Relaxed structures: Ba2ScAsO6

In Ba2ScAsO6, every Sc atom was replaced by Y or La. Each began in the structure of Ba2ScAsO6, and the atoms and the lattice relaxed within its symmetry.

Ba2ScAsO6 (Fm-3m), relaxed in PBEsol (Quantum ESPRESSO):
{"group": "Fm-3m", "cell": {"a": 7.999}, "sites": [["As", "4b", 0, 0, 0.5], ["Ba", "8c", 0.25, 0.25, 0.25], ["O", "24e", 0, 0, 0.2639], ["Sc", "4a", 0, 0, 0]]}

Ba2ScAsO6 (Fm-3m), relaxed in SOGGA (VASP):
{"group": "Fm-3m", "cell": {"a": 7.958}, "sites": [["As", "4b", 0, 0, 0.5], ["Ba", "8c", 0.25, 0.25, 0.25], ["O", "24e", 0, 0, 0.2647], ["Sc", "4a", 0, 0, 0]]}

Ba2YAsO6 (Fm-3m), relaxed in PBEsol (Quantum ESPRESSO):
{"group": "Fm-3m", "cell": {"a": 8.189}, "sites": [["As", "4b", 0, 0, 0.5], ["Ba", "8c", 0.25, 0.25, 0.25], ["O", "24e", 0, 0, 0.2706], ["Y", "4a", 0, 0, 0]]}

Ba2YAsO6 (Fm-3m), relaxed in SOGGA (VASP):
{"group": "Fm-3m", "cell": {"a": 8.144}, "sites": [["As", "4b", 0, 0, 0.5], ["Ba", "8c", 0.25, 0.25, 0.25], ["O", "24e", 0, 0, 0.2711], ["Y", "4a", 0, 0, 0]]}

Ba2LaAsO6 (Fm-3m), relaxed in r2SCAN (VASP):
{"group": "Fm-3m", "cell": {"a": 8.407}, "sites": [["As", "4b", 0, 0, 0.5], ["Ba", "8c", 0.25, 0.25, 0.25], ["La", "4a", 0, 0, 0], ["O", "24e", 0, 0, 0.279]]}

Ba2LaAsO6 (Fm-3m), relaxed in SOGGA (VASP):
{"group": "Fm-3m", "cell": {"a": 8.352}, "sites": [["As", "4b", 0, 0, 0.5], ["Ba", "8c", 0.25, 0.25, 0.25], ["La", "4a", 0, 0, 0], ["O", "24e", 0, 0, 0.2772]]}

Ba2YAsO6 (Fm-3m), held on the lattice of Ba2ScAsO6, relaxed in r2SCAN (VASP):
{"group": "Fm-3m", "cell": {"a": 8.012}, "sites": [["As", "4b", 0, 0, 0.5], ["Ba", "8c", 0.25, 0.25, 0.25], ["O", "24e", 0, 0, 0.2719], ["Y", "4a", 0, 0, 0]]}

Ba2YAsO6 (Fm-3m), held on the lattice of Ba2ScAsO6, relaxed in PBEsol (Quantum ESPRESSO):
{"group": "Fm-3m", "cell": {"a": 7.999}, "sites": [["As", "4b", 0, 0, 0.5], ["Ba", "8c", 0.25, 0.25, 0.25], ["O", "24e", 0, 0, 0.2698], ["Y", "4a", 0, 0, 0]]}

Ba2YAsO6 (Fm-3m), held on the lattice of Ba2ScAsO6, relaxed in SOGGA (VASP):
{"group": "Fm-3m", "cell": {"a": 7.958}, "sites": [["As", "4b", 0, 0, 0.5], ["Ba", "8c", 0.25, 0.25, 0.25], ["O", "24e", 0, 0, 0.2703], ["Y", "4a", 0, 0, 0]]}
